Relaxed structures: ZrWN2

One point defect at a time was put into ZrWN2: W-on-Zr antisite; N interstitial; W interstitial. The perfect cell has 32 atoms. Its lattice was held, and the atoms relaxed.

ZrWN2 (P-6m2), relaxed in r2SCAN:
{"group": "P-6m2", "cell": {"a": 3.651, "c": 4.421}, "sites": [["N", "1b", 0, 0, 0.5], ["N", "1c", "1/3", "2/3", 0], ["W", "1a", 0, 0, 0], ["Zr", "1d", "1/3", "2/3", 0.5]]}

A neutral W-on-Zr antisite in ZrWN2 (P-6m2), 32-atom cell, relaxed in r2SCAN:
{"group": "P3m1", "cell": {"a": 7.301, "c": 8.843}, "sites": [["N", "1b", "1/3", "2/3", 0.4351], ["N", "1b", "1/3", "2/3", 0.9427], ["N", "1c", "2/3", "1/3", 0.2259], ["N", "1c", "2/3", "1/3", 0.7228], ["N", "3d", 0.1667, 0.3334, 0.7285], ["N", "3d", 0.1768, 0.3537, 0.2279], ["N", "3d", 0.3221, 0.161, 0.9737], ["N", "3d", 0.3388, 0.1694, 0.4731], ["W", "1b", "1/3", "2/3", 0.1889], ["W", "1c", "2/3", "1/3", 0.4731], ["W", "1c", "2/3", "1/3", 0.9751], ["W", "3d", 0.1618, 0.3235, 0.4724], ["W", "3d", 0.1767, 0.3534, 0.98], ["Zr", "1b", "1/3", "2/3", 0.686], ["Zr", "3d", 0.3309, 0.1655, 0.2201], ["Zr", "3d", 0.3335, 0.1668, 0.7254]]}

A neutral W-on-Zr antisite in ZrWN2 (P-6m2), 32-atom cell, relaxed in PBEsol:
{"group": "P3m1", "cell": {"a": 7.275, "c": 8.749}, "sites": [["N", "1b", "1/3", "2/3", 0.4394], ["N", "1b", "1/3", "2/3", 0.9464], ["N", "1c", "2/3", "1/3", 0.2251], ["N", "1c", "2/3", "1/3", 0.7229], ["N", "3d", 0.1679, 0.3357, 0.7262], ["N", "3d", 0.1773, 0.3546, 0.2276], ["N", "3d", 0.3304, 0.1652, 0.974], ["N", "3d", 0.3365, 0.1682, 0.4732], ["W", "1b", "1/3", "2/3", 0.1887], ["W", "1c", "2/3", "1/3", 0.4728], ["W", "1c", "2/3", "1/3", 0.9743], ["W", "3d", 0.1626, 0.3253, 0.4728], ["W", "3d", 0.1722, 0.3443, 0.9768], ["Zr", "1b", "1/3", "2/3", 0.6934], ["Zr", "3d", 0.3297, 0.1648, 0.2212], ["Zr", "3d", 0.3318, 0.1659, 0.7247]]}

A neutral N interstitial in ZrWN2 (P-6m2), 32-atom cell, relaxed in r2SCAN:
33
Lattice="7.301 0 0 -3.6505 6.3229 0 0 0 8.8429" pbc="T T T"
Zr 5.475 1.16 1.912
Zr 0.042 4.265 1.914
Zr 3.608 4.264 1.912
N 0.032 2.153 1.959
N 3.618 2.153 1.959
N -1.826 5.254 1.966
N 1.826 5.399 1.97
Zr 1.825 1.056 2.272
N 0.624 0.429 4.167
N 3.028 0.428 4.167
N 5.475 1.025 4.167
W -0.154 2.216 4.167
W 3.805 2.218 4.167
N 0.148 4.243 4.167
N 3.502 4.245 4.167
W -1.826 5.128 4.167
W 1.824 5.32 4.167
Zr 1.825 1.056 6.062
Zr 5.475 1.16 6.422
N 0.032 2.153 6.376
N 3.618 2.153 6.375
Zr 0.042 4.265 6.421
Zr 3.608 4.264 6.423
N -1.826 5.254 6.369
N 1.826 5.399 6.364
N 1.827 1.083 8.589
N 5.479 1.204 8.589
W 0.125 2.097 8.589
W 3.53 2.095 8.589
N -0.103 4.199 8.589
N 3.752 4.203 8.589
W 1.818 5.264 8.589
W -1.821 5.415 8.589

A neutral N interstitial in ZrWN2 (P-6m2), 32-atom cell, relaxed in PBEsol:
33
Lattice="7.2752 0 0 -3.6376 6.3006 0 0 0 8.749" pbc="T T T"
Zr 5.457 1.171 1.9
N 0.049 2.137 1.944
N 3.589 2.138 1.944
Zr 0.035 4.24 1.907
Zr 3.602 4.24 1.907
N -1.819 5.241 1.945
N 1.819 5.38 1.943
Zr 1.819 1.041 2.211
N 0.624 0.423 4.123
N 3.015 0.423 4.123
N 5.457 1.038 4.123
W -0.152 2.21 4.123
W 3.79 2.211 4.123
N 0.144 4.23 4.123
N 3.493 4.231 4.123
W -1.819 5.105 4.123
W 1.818 5.314 4.123
Zr 1.819 1.041 6.035
Zr 5.457 1.171 6.346
N 0.049 2.137 6.302
N 3.589 2.138 6.302
Zr 0.035 4.24 6.339
Zr 3.602 4.24 6.339
N -1.819 5.241 6.301
N 1.819 5.38 6.303
N 1.819 1.062 8.497
N 5.456 1.146 8.497
W 0.086 2.12 8.497
W 3.552 2.12 8.497
N -0.031 4.227 8.497
N 3.668 4.227 8.497
W -1.819 5.313 8.497
W 1.819 5.284 8.497

A neutral W interstitial in ZrWN2 (P-6m2), 32-atom cell, relaxed in r2SCAN:
33
Lattice="7.301 0 0 -3.6505 6.3229 0 0 0 8.8429" pbc="T T T"
Zr 5.757 0.855 1.7
N 3.847 1.783 1.718
Zr 1.804 0.936 1.811
N 0.094 2.198 1.918
Zr -0.004 4.314 1.91
N 1.993 5.031 1.946
N -2.014 5.171 2.029
Zr 3.697 3.889 2.236
W 3.829 0.934 3.595
N 5.956 0.744 3.945
W 0.093 2.149 4.087
N 1.706 0.922 4.15
N -0.122 4.081 4.15
W 1.686 5.125 4.15
W -1.688 5.234 4.214
N 3.677 4.69 4.356
W 2.778 2.753 4.705
Zr 5.271 1.162 6.065
N -0.124 1.897 6.272
Zr 0.139 4.067 6.391
N -1.645 5.21 6.383
N 1.758 5.438 6.355
Zr 1.767 0.999 6.49
N 3.523 2.345 6.583
Zr 3.674 4.463 6.601
N 5.465 1.006 8.323
W -0.051 2.084 8.484
N 1.932 1.052 8.572
W 3.805 2.133 8.572
N 0.088 4.202 8.572
W 1.903 5.251 8.572
W -1.816 5.141 8.66
N 3.659 4.134 8.821

A neutral W interstitial in ZrWN2 (P-6m2), 32-atom cell, relaxed in PBEsol:
33
Lattice="7.2752 0 0 -3.6376 6.3006 0 0 0 8.749" pbc="T T T"
Zr 5.73 0.867 1.697
N 3.807 1.745 1.714
Zr 1.775 0.958 1.816
N 0.073 2.209 1.888
Zr 0.004 4.311 1.905
N 2 5.039 1.919
N -1.993 5.176 1.987
Zr 3.703 3.871 2.171
W 3.819 0.923 3.569
N 5.918 0.751 3.931
W 0.074 2.146 4.035
N 1.7 0.918 4.106
N -0.082 4.09 4.106
W 1.702 5.12 4.106
W -1.687 5.197 4.178
N 3.664 4.655 4.282
W 2.764 2.751 4.644
Zr 5.258 1.176 6.041
N -0.097 1.892 6.226
Zr 0.153 4.053 6.308
N -1.633 5.165 6.324
N 1.781 5.418 6.294
Zr 1.772 0.963 6.397
N 3.47 2.33 6.498
Zr 3.67 4.434 6.516
N 5.464 0.999 8.259
W -0.025 2.094 8.406
N 1.881 1.023 8.481
W 3.746 2.099 8.481
N 0.069 4.177 8.481
W 1.863 5.213 8.481
W -1.781 5.137 8.556
N 3.652 4.137 8.702
